Relaxed structures: Mg2Zn3O5

In Mg2Zn3O5, every Zn atom was replaced by Cu, Cd or Sn. Each began in the structure of Mg2Zn3O5, and the atoms and the lattice relaxed within its symmetry.

Mg2Cd3O5 (R3m), relaxed in PBE (VASP):
{"group": "R3m", "cell": {"a": 3.459, "c": 43.605}, "sites": [["Cd", "3a", 0, 0, 0.004], ["Cd", "3a", 0, 0, 0.1938], ["Cd", "3a", 0, 0, 0.599], ["Mg", "3a", 0, 0, 0.4034], ["Mg", "3a", 0, 0, 0.7963], ["O", "3a", 0, 0, 0.1426], ["O", "3a", 0, 0, 0.3584], ["O", "3a", 0, 0, 0.5483], ["O", "3a", 0, 0, 0.7509], ["O", "3a", 0, 0, 0.9533]]}

Mg2Sn3O5 (R3m), unstable to distortion according to a learned potential, relaxed in PBE (VASP):
{"group": "R3m", "cell": {"a": 3.331, "c": 51.498}, "sites": [["Mg", "3a", 0, 0, 0.4089], ["Mg", "3a", 0, 0, 0.7923], ["O", "3a", 0, 0, 0.1353], ["O", "3a", 0, 0, 0.3688], ["O", "3a", 0, 0, 0.5409], ["O", "3a", 0, 0, 0.7523], ["O", "3a", 0, 0, 0.9544], ["Sn", "3a", 0, 0, 0.0118], ["Sn", "3a", 0, 0, 0.1861], ["Sn", "3a", 0, 0, 0.5994]]}

Mg2Sn3O5 (R3m), held on the lattice of Mg2Zn3O5, relaxed in PBE (VASP):
{"group": "R3m", "cell": {"a": 3.269, "c": 39.928}, "sites": [["Mg", "3a", 0, 0, 0.4181], ["Mg", "3a", 0, 0, 0.8038], ["O", "3a", 0, 0, 0.114], ["O", "3a", 0, 0, 0.3413], ["O", "3a", 0, 0, 0.5523], ["O", "3a", 0, 0, 0.7302], ["O", "3a", 0, 0, 0.9685], ["Sn", "3a", 0, 0, 0.0243], ["Sn", "3a", 0, 0, 0.1902], ["Sn", "3a", 0, 0, 0.6073]]}
